Relaxed structures: Hf4SnC2Bi

One point defect at a time was put into Hf4SnC2Bi: Bi-on-Sn antisite; Bi-on-Hf antisite (site 1 of 2); O interstitial. The perfect cell has 32 atoms. Its lattice was held, and the atoms relaxed.

Hf4SnC2Bi (P-6m2), relaxed in r2SCAN:
{"group": "P-6m2", "cell": {"a": 3.388, "c": 14.283}, "sites": [["Bi", "1d", "1/3", "2/3", 0.5], ["C", "2i", "2/3", "1/3", 0.2499], ["Hf", "2g", 0, 0, 0.3329], ["Hf", "2h", "1/3", "2/3", 0.1654], ["Sn", "1a", 0, 0, 0]]}

Hf4SnC2Bi (P-6m2), relaxed in PBEsol:
{"group": "P-6m2", "cell": {"a": 3.353, "c": 14.26}, "sites": [["Bi", "1d", "1/3", "2/3", 0.5], ["C", "2i", "2/3", "1/3", 0.2495], ["Hf", "2g", 0, 0, 0.3329], ["Hf", "2h", "1/3", "2/3", 0.165], ["Sn", "1a", 0, 0, 0]]}

A neutral Bi-on-Sn antisite in Hf4SnC2Bi (P-6m2), 32-atom cell, relaxed in r2SCAN:
{"group": "P-6m2", "cell": {"a": 6.775, "c": 14.283}, "sites": [["Bi", "1a", 0, 0, 0], ["Bi", "1f", "2/3", "1/3", 0.5], ["Bi", "3k", 0.1665, 0.333, 0.5], ["C", "2h", "1/3", "2/3", 0.2512], ["C", "6n", 0.3334, 0.1667, 0.2505], ["Hf", "2g", 0, 0, 0.3333], ["Hf", "2i", "2/3", "1/3", 0.1658], ["Hf", "6n", 0.168, 0.336, 0.1669], ["Hf", "6n", 0.5004, 0.0009, 0.3338], ["Sn", "3j", 0.5, 0.0001, 0]]}

A neutral Bi-on-Sn antisite in Hf4SnC2Bi (P-6m2), 32-atom cell, relaxed in PBEsol:
{"group": "P-6m2", "cell": {"a": 6.706, "c": 14.26}, "sites": [["Bi", "1a", 0, 0, 0], ["Bi", "1f", "2/3", "1/3", 0.5], ["Bi", "3k", 0.1666, 0.3331, 0.5], ["C", "2h", "1/3", "2/3", 0.2508], ["C", "6n", 0.3334, 0.1667, 0.2501], ["Hf", "2g", 0, 0, 0.3335], ["Hf", "2i", "2/3", "1/3", 0.1654], ["Hf", "6n", 0.1679, 0.3358, 0.1665], ["Hf", "6n", 0.5004, 0.0008, 0.3339], ["Sn", "3j", 0.5001, 0.0002, 0]]}

A neutral Bi-on-Hf antisite (site 1 of 2) in Hf4SnC2Bi (P-6m2), 32-atom cell, relaxed in r2SCAN:
{"group": "P3m1", "cell": {"a": 6.775, "c": 14.283}, "sites": [["Bi", "1a", 0, 0, 0.3313], ["Bi", "1c", "2/3", "1/3", 0.4954], ["Bi", "3d", 0.1715, 0.3431, 0.5076], ["C", "1b", "1/3", "2/3", 0.2485], ["C", "1b", "1/3", "2/3", 0.7528], ["C", "3d", 0.3332, 0.1666, 0.7529], ["C", "3d", 0.3557, 0.1778, 0.2422], ["Hf", "1a", 0, 0, 0.6685], ["Hf", "1c", "2/3", "1/3", 0.1563], ["Hf", "1c", "2/3", "1/3", 0.8377], ["Hf", "3d", 0.0005, 0.5002, 0.3298], ["Hf", "3d", 0.1663, 0.3326, 0.8366], ["Hf", "3d", 0.1671, 0.3343, 0.1635], ["Hf", "3d", 0.5006, 0.0012, 0.6715], ["Sn", "1a", 0, 0, 0.0002], ["Sn", "3d", 0.0035, 0.5017, 0.9992]]}

A neutral Bi-on-Hf antisite (site 1 of 2) in Hf4SnC2Bi (P-6m2), 32-atom cell, relaxed in PBEsol:
{"group": "P3m1", "cell": {"a": 6.706, "c": 14.26}, "sites": [["Bi", "1a", 0, 0, 0.3321], ["Bi", "1c", "2/3", "1/3", 0.4964], ["Bi", "3d", 0.1711, 0.3422, 0.5072], ["C", "1b", "1/3", "2/3", 0.2482], ["C", "1b", "1/3", "2/3", 0.7531], ["C", "3d", 0.3331, 0.1666, 0.7534], ["C", "3d", 0.3537, 0.1768, 0.2418], ["Hf", "1a", 0, 0, 0.6685], ["Hf", "1c", "2/3", "1/3", 0.156], ["Hf", "1c", "2/3", "1/3", 0.838], ["Hf", "3d", 0.1664, 0.3328, 0.8369], ["Hf", "3d", 0.1674, 0.3347, 0.163], ["Hf", "3d", 0.5002, 0.0003, 0.3298], ["Hf", "3d", 0.5007, 0.0013, 0.6714], ["Sn", "1a", 0, 0, 0.0002], ["Sn", "3d", 0.0031, 0.5015, 0.9991]]}

A neutral O interstitial in Hf4SnC2Bi (P-6m2), 32-atom cell, relaxed in r2SCAN:
{"group": "P3m1", "cell": {"a": 6.775, "c": 14.283}, "sites": [["Bi", "1b", "1/3", "2/3", 0.4994], ["Bi", "3d", 0.3547, 0.1774, 0.5091], ["C", "1a", 0, 0, 0.2265], ["C", "1a", 0, 0, 0.7522], ["C", "3d", 0.0016, 0.5008, 0.2485], ["C", "3d", 0.0022, 0.5011, 0.7547], ["Hf", "1b", "1/3", "2/3", 0.1644], ["Hf", "1b", "1/3", "2/3", 0.8375], ["Hf", "1c", "2/3", "1/3", 0.332], ["Hf", "1c", "2/3", "1/3", 0.6773], ["Hf", "3d", 0.1601, 0.3202, 0.3289], ["Hf", "3d", 0.1665, 0.3329, 0.6697], ["Hf", "3d", 0.3298, 0.1649, 0.8379], ["Hf", "3d", 0.339, 0.1695, 0.1617], ["O", "1a", 0, 0, 0.3967], ["Sn", "1c", "2/3", "1/3", 0.9981], ["Sn", "3d", 0.1679, 0.3358, 0]]}

A neutral O interstitial in Hf4SnC2Bi (P-6m2), 32-atom cell, relaxed in PBEsol:
{"group": "P3m1", "cell": {"a": 6.706, "c": 14.26}, "sites": [["Bi", "1b", "1/3", "2/3", 0.4997], ["Bi", "3d", 0.3533, 0.1767, 0.5085], ["C", "1a", 0, 0, 0.2283], ["C", "1a", 0, 0, 0.7525], ["C", "3d", 0.0005, 0.5003, 0.2478], ["C", "3d", 0.0021, 0.5011, 0.755], ["Hf", "1b", "1/3", "2/3", 0.1637], ["Hf", "1b", "1/3", "2/3", 0.838], ["Hf", "1c", "2/3", "1/3", 0.3322], ["Hf", "1c", "2/3", "1/3", 0.677], ["Hf", "3d", 0.1614, 0.3228, 0.3288], ["Hf", "3d", 0.1666, 0.3333, 0.6698], ["Hf", "3d", 0.3301, 0.1651, 0.8381], ["Hf", "3d", 0.3389, 0.1694, 0.1615], ["O", "1a", 0, 0, 0.3973], ["Sn", "1c", "2/3", "1/3", 0.9981], ["Sn", "3d", 0.1675, 0.335, 0.0001]]}
